Relaxed structures: Hf3PbO

Biaxial strain was applied to Hf3PbO in the (010) plane. Positive strain is tensile. Indices refer to the conventional cell of the ordered crystal (Cmcm). The atoms and the rest of the lattice relaxed, so that the only stress is the imposed one.

Hf3PbO (Cmcm), relaxed in r2SCAN (VASP):
{"group": "Cmcm", "cell": {"a": 3.264, "b": 11.612, "c": 9.531}, "sites": [["Hf", "4c", 0, 0.0276, 0.75], ["Hf", "8f", 0, 0.3731, 0.5235], ["O", "4a", 0, 0, 0], ["Pb", "4c", 0, 0.2478, 0.25]]}

Hf3PbO (Cmcm), relaxed in PBEsol (GPAW):
{"group": "Cmcm", "cell": {"a": 3.282, "b": 11.648, "c": 9.291}, "sites": [["Hf", "4c", 0, 0.0276, 0.75], ["Hf", "8f", 0, 0.3731, 0.5306], ["O", "4a", 0, 0, 0], ["Pb", "4c", 0, 0.2532, 0.25]]}

Hf3PbO (Cmcm), -1% biaxial strain in the (010) plane, relaxed in r2SCAN (VASP):
{"group": "Cmcm", "cell": {"a": 3.23, "b": 11.732, "c": 9.44}, "sites": [["Hf", "4c", 0, 0.0268, 0.75], ["Hf", "8f", 0, 0.3732, 0.5253], ["O", "4a", 0, 0, 0], ["Pb", "4c", 0, 0.2502, 0.25]]}

Hf3PbO (Cmcm), -1% biaxial strain in the (010) plane, relaxed in PBEsol (GPAW):
{"group": "Cmcm", "cell": {"a": 3.249, "b": 11.825, "c": 9.197}, "sites": [["Hf", "4c", 0, 0.0274, 0.75], ["Hf", "8f", 0, 0.3737, 0.5328], ["O", "4a", 0, 0, 0], ["Pb", "4c", 0, 0.2557, 0.25]]}

Hf3PbO (Cmcm), -2% biaxial strain in the (010) plane, relaxed in r2SCAN (VASP):
{"group": "Cmcm", "cell": {"a": 3.198, "b": 11.874, "c": 9.345}, "sites": [["Hf", "4c", 0, 0.0263, 0.75], ["Hf", "8f", 0, 0.3734, 0.5278], ["O", "4a", 0, 0, 0], ["Pb", "4c", 0, 0.2529, 0.25]]}

Hf3PbO (Cmcm), -2% biaxial strain in the (010) plane, relaxed in PBEsol (GPAW):
{"group": "Cmcm", "cell": {"a": 3.216, "b": 12.035, "c": 9.104}, "sites": [["Hf", "4c", 0, 0.0275, 0.75], ["Hf", "8f", 0, 0.3745, 0.536], ["O", "4a", 0, 0, 0], ["Pb", "4c", 0, 0.2589, 0.25]]}

Hf3PbO (Cmcm), -3% biaxial strain in the (010) plane, relaxed in r2SCAN (VASP):
{"group": "Cmcm", "cell": {"a": 3.165, "b": 12.046, "c": 9.249}, "sites": [["Hf", "4c", 0, 0.0263, 0.75], ["Hf", "8f", 0, 0.3739, 0.5306], ["O", "4a", 0, 0, 0], ["Pb", "4c", 0, 0.2557, 0.25]]}

Hf3PbO (Cmcm), -3% biaxial strain in the (010) plane, relaxed in PBEsol (GPAW):
{"group": "Cmcm", "cell": {"a": 3.183, "b": 12.289, "c": 9.011}, "sites": [["Hf", "4c", 0, 0.0285, 0.75], ["Hf", "8f", 0, 0.3755, 0.5399], ["O", "4a", 0, 0, 0], ["Pb", "4c", 0, 0.2623, 0.25]]}

Hf3PbO (Cmcm), -3% biaxial strain in the (010) plane, other dimensions held, relaxed in r2SCAN (VASP):
{"group": "Cmcm", "cell": {"a": 3.165, "b": 11.613, "c": 9.249}, "sites": [["Hf", "4c", 0, 0.0263, 0.75], ["Hf", "8f", 0, 0.3715, 0.5285], ["O", "4a", 0, 0, 0], ["Pb", "4c", 0, 0.2529, 0.25]]}

Hf3PbO (Cmcm), -3% biaxial strain in the (010) plane, other dimensions held, relaxed in PBEsol (GPAW):
{"group": "Cmcm", "cell": {"a": 3.183, "b": 11.65, "c": 9.011}, "sites": [["Hf", "4c", 0, 0.0271, 0.75], ["Hf", "8f", 0, 0.3716, 0.5355], ["O", "4a", 0, 0, 0], ["Pb", "4c", 0, 0.2579, 0.25]]}
